Crystal record: Zr2Ti2IrCu (P4/mmm)

This crystal was built from Ti4IrCu (P4/mmm) by making a 1 + 1 superlattice of Ti and Zr (100) planes.

The geometry is from r2SCAN (our DFT code, 500 eV cutoff) under symmetry constraints. Single-point runs followed with the hybrid HSE06 (our DFT code). Values from PBEsol (our DFT code) and the machine-learned potential MACE-MPA-0 follow a separate relaxation.

Computing times, on virtual CPUs of a shared AMD EPYC server
Method | k-points | One run
r2SCAN (our DFT code) | 12×12×4 | 49 s on 1 CPU
r2SCAN (VASP) | 12×12×4 | not given
PBEsol (our DFT code) | 12×12×4 | 33 s on 1 CPU
r2SCAN+SOC (our DFT code) | 12×12×4 | 1.8 min on 1 CPU
TM (VASP) | 12×12×4 | not given
HSE06 (our DFT code) | 11×11×4 | 1.8 min on 6 CPUs
HISS (our DFT code) | 11×11×4 | 71 s on 6 CPUs
MACE-MPA-0 | n/a | under 1 s on 1 CPU
One run is the wall time to compute the 6-atom cell from scratch, at fixed geometry with those k-points, plus any analysis of its bands, orbitals and charges, which differs between methods.

HSE06 tends to make a metal's bands too wide and its moments too large, so a GGA is often nearer to measurement. The density of states is a broadened average over interpolated bands, and can be 20% or more from the value at the Fermi level itself.

data_Zr2Ti2IrCu
_symmetry_space_group_name_H-M 'P4/mmm'
_symmetry_Int_Tables_number 123
_cell_length_a 3.112
_cell_length_b 3.112
_cell_length_c 10.701
_cell_angle_alpha 90
_cell_angle_beta 90
_cell_angle_gamma 90
loop_
_atom_site_label
_atom_site_fract_x
_atom_site_fract_y
_atom_site_fract_z
Zr1 0 0 0.3306
Ti1 0.5 0.5 0.1459
Cu1 0.5 0.5 0.5
Ir1 0 0 0

At 0 K, MACE-MPA-0 finds no imaginary vibration in a supercell of 24 atoms.

Formation energy (eV/atom): r2SCAN gives −0.427, PBEsol gives −0.394, MACE-MPA-0 gives −0.364
Volume per atom (Å³): r2SCAN gives 17.27, PBEsol gives 16.82, MACE-MPA-0 gives 17.30
Bulk modulus (GPa): MACE-MPA-0 gives 141
Density of states within 0.4 eV of E_F (states/eV per atom): r2SCAN gives 0.62, HSE06 gives 0.42, PBEsol gives 0.70

It has no band gap in r2SCAN. It has none in HSE06 or HISS either.